Relaxed structures: MnFeGa2

One point defect at a time was put into MnFeGa2: Fe-on-Mn antisite; Ga-on-Mn antisite. The perfect cell has 32 atoms. Its lattice was held, and the atoms relaxed.

MnFeGa2 (P4/mmm), spin-polarized, relaxed in r2SCAN (VASP):
{"group": "P4/mmm", "cell": {"a": 3.752, "c": 3.836}, "sites": [["Fe", "1c", 0.5, 0.5, 0], ["Ga", "2e", 0, 0.5, 0.5], ["Mn", "1a", 0, 0, 0]]}

A neutral Fe-on-Mn antisite in MnFeGa2 (P4/mmm), 32-atom cell, spin-polarized, relaxed in r2SCAN (VASP):
{"group": "I4/mmm", "cell": {"a": 7.505, "c": 15.344}, "sites": [["Fe", "2a", 0, 0, 0], ["Fe", "8f", 0.25, 0.25, 0.25], ["Fe", "8h", 0.2454, 0.2454, 0], ["Ga", "16n", 0, 0.2487, 0.1253], ["Ga", "16n", 0, 0.2505, 0.3759], ["Mn", "2b", 0, 0, 0.5], ["Mn", "4c", 0, 0.5, 0], ["Mn", "4d", 0, 0.5, 0.25], ["Mn", "4e", 0, 0, 0.2519]]}

A neutral Fe-on-Mn antisite in MnFeGa2 (P4/mmm), 32-atom cell, spin-polarized, relaxed in PBEsol (VASP):
{"group": "I4/mmm", "cell": {"a": 7.416, "c": 14.558}, "sites": [["Fe", "2a", 0, 0, 0], ["Fe", "8f", 0.25, 0.25, 0.25], ["Fe", "8h", 0.2484, 0.2484, 0], ["Ga", "16n", 0, 0.2491, 0.1251], ["Ga", "16n", 0, 0.2503, 0.3753], ["Mn", "2b", 0, 0, 0.5], ["Mn", "4c", 0, 0.5, 0], ["Mn", "4d", 0, 0.5, 0.25], ["Mn", "4e", 0, 0, 0.2509]]}

A neutral Ga-on-Mn antisite in MnFeGa2 (P4/mmm), 32-atom cell, spin-polarized, relaxed in r2SCAN (VASP):
{"group": "I4/mmm", "cell": {"a": 7.505, "c": 15.344}, "sites": [["Fe", "8f", 0.25, 0.25, 0.25], ["Fe", "8h", 0.2411, 0.2411, 0], ["Ga", "2a", 0, 0, 0], ["Ga", "16n", 0, 0.2509, 0.3764], ["Ga", "16n", 0, 0.2525, 0.1292], ["Mn", "2b", 0, 0, 0.5], ["Mn", "4c", 0, 0.5, 0], ["Mn", "4d", 0, 0.5, 0.25], ["Mn", "4e", 0, 0, 0.2542]]}

A neutral Ga-on-Mn antisite in MnFeGa2 (P4/mmm), 32-atom cell, spin-polarized, relaxed in PBEsol (VASP):
{"group": "I4/mmm", "cell": {"a": 7.416, "c": 14.558}, "sites": [["Fe", "8f", 0.25, 0.25, 0.25], ["Fe", "8h", 0.235, 0.235, 0], ["Ga", "2a", 0, 0, 0], ["Ga", "16n", 0, 0.2508, 0.3782], ["Ga", "16n", 0, 0.2537, 0.1311], ["Mn", "2b", 0, 0, 0.5], ["Mn", "4c", 0, 0.5, 0], ["Mn", "4d", 0, 0.5, 0.25], ["Mn", "4e", 0, 0, 0.2559]]}
